Relaxed structures: LiPd2Au9

In LiPd2Au9, every Pd atom was replaced by Ni or Pt. Each began in the structure of LiPd2Au9, and the atoms and the lattice relaxed within its symmetry.

LiPd2Au9 (P-3m1), relaxed in LDA (Quantum ESPRESSO):
{"group": "P-3m1", "cell": {"a": 5.613, "c": 6.931}, "sites": [["Au", "3e", 0, 0.5, 0], ["Au", "6i", 0.1661, 0.3323, 0.332], ["Li", "1a", 0, 0, 0], ["Pd", "2d", "1/3", "2/3", 0.6715]]}

LiPd2Au9 (P-3m1), relaxed in TM (VASP):
{"group": "P-3m1", "cell": {"a": 5.675, "c": 7.017}, "sites": [["Au", "3e", 0, 0.5, 0], ["Au", "6i", 0.1662, 0.3324, 0.3321], ["Li", "1a", 0, 0, 0], ["Pd", "2d", "1/3", "2/3", 0.671]]}

LiNi2Au9 (P-3m1), relaxed in PBEsol (our DFT code):
{"group": "P-3m1", "cell": {"a": 5.581, "c": 6.914}, "sites": [["Au", "3e", 0, 0.5, 0], ["Au", "6i", 0.1674, 0.3349, 0.3352], ["Li", "1a", 0, 0, 0], ["Ni", "2d", "1/3", "2/3", 0.6774]]}

LiNi2Au9 (P-3m1), relaxed in HISS (our DFT code):
{"group": "P-3m1", "cell": {"a": 5.621, "c": 6.988}, "sites": [["Au", "3e", 0, 0.5, 0], ["Au", "6i", 0.1675, 0.335, 0.3355], ["Li", "1a", 0, 0, 0], ["Ni", "2d", "1/3", "2/3", 0.6772]]}

LiNi2Au9 (P-3m1), relaxed in HSE06 (our DFT code):
{"group": "P-3m1", "cell": {"a": 5.627, "c": 7.001}, "sites": [["Au", "3e", 0, 0.5, 0], ["Au", "6i", 0.1674, 0.3349, 0.3354], ["Li", "1a", 0, 0, 0], ["Ni", "2d", "1/3", "2/3", 0.6777]]}

LiPt2Au9 (P-3m1), relaxed in PBEsol (our DFT code):
{"group": "P-3m1", "cell": {"a": 5.667, "c": 7.05}, "sites": [["Au", "3e", 0, 0.5, 0], ["Au", "6i", 0.1664, 0.3329, 0.3327], ["Li", "1a", 0, 0, 0], ["Pt", "2d", "1/3", "2/3", 0.6767]]}

LiPt2Au9 (P-3m1), relaxed in LDA (Quantum ESPRESSO):
{"group": "P-3m1", "cell": {"a": 5.62, "c": 6.971}, "sites": [["Au", "3e", 0, 0.5, 0], ["Au", "6i", 0.1663, 0.3326, 0.3323], ["Li", "1a", 0, 0, 0], ["Pt", "2d", "1/3", "2/3", 0.6756]]}

LiPt2Au9 (P-3m1), relaxed in TM (VASP):
{"group": "P-3m1", "cell": {"a": 5.678, "c": 7.051}, "sites": [["Au", "3e", 0, 0.5, 0], ["Au", "6i", 0.1664, 0.3327, 0.3325], ["Li", "1a", 0, 0, 0], ["Pt", "2d", "1/3", "2/3", 0.6753]]}

LiPt2Au9 (P-3m1), relaxed in HISS (our DFT code):
{"group": "P-3m1", "cell": {"a": 5.705, "c": 7.142}, "sites": [["Au", "3e", 0, 0.5, 0], ["Au", "6i", 0.1667, 0.3335, 0.3336], ["Li", "1a", 0, 0, 0], ["Pt", "2d", "1/3", "2/3", 0.6781]]}

LiPt2Au9 (P-3m1), relaxed in HSE06 (our DFT code):
{"group": "P-3m1", "cell": {"a": 5.711, "c": 7.149}, "sites": [["Au", "3e", 0, 0.5, 0], ["Au", "6i", 0.1666, 0.3333, 0.3334], ["Li", "1a", 0, 0, 0], ["Pt", "2d", "1/3", "2/3", 0.6781]]}

LiNi2Au9 (P-3m1), held on the lattice of LiPd2Au9, relaxed in r2SCAN (our DFT code):
{"group": "P-3m1", "cell": {"a": 5.706, "c": 7.112}, "sites": [["Au", "3e", 0, 0.5, 0], ["Au", "6i", 0.1678, 0.3356, 0.3365], ["Li", "1a", 0, 0, 0], ["Ni", "2d", "1/3", "2/3", 0.6837]]}

LiNi2Au9 (P-3m1), held on the lattice of LiPd2Au9, relaxed in PBEsol (our DFT code):
{"group": "P-3m1", "cell": {"a": 5.663, "c": 7.008}, "sites": [["Au", "3e", 0, 0.5, 0], ["Au", "6i", 0.1678, 0.3355, 0.3361], ["Li", "1a", 0, 0, 0], ["Ni", "2d", "1/3", "2/3", 0.6801]]}

LiNi2Au9 (P-3m1), held on the lattice of LiPd2Au9, relaxed in HISS (our DFT code):
{"group": "P-3m1", "cell": {"a": 5.707, "c": 7.121}, "sites": [["Au", "3e", 0, 0.5, 0], ["Au", "6i", 0.1678, 0.3357, 0.3365], ["Li", "1a", 0, 0, 0], ["Ni", "2d", "1/3", "2/3", 0.6802]]}

LiNi2Au9 (P-3m1), held on the lattice of LiPd2Au9, relaxed in HSE06 (our DFT code):
{"group": "P-3m1", "cell": {"a": 5.711, "c": 7.123}, "sites": [["Au", "3e", 0, 0.5, 0], ["Au", "6i", 0.1678, 0.3355, 0.3364], ["Li", "1a", 0, 0, 0], ["Ni", "2d", "1/3", "2/3", 0.6808]]}
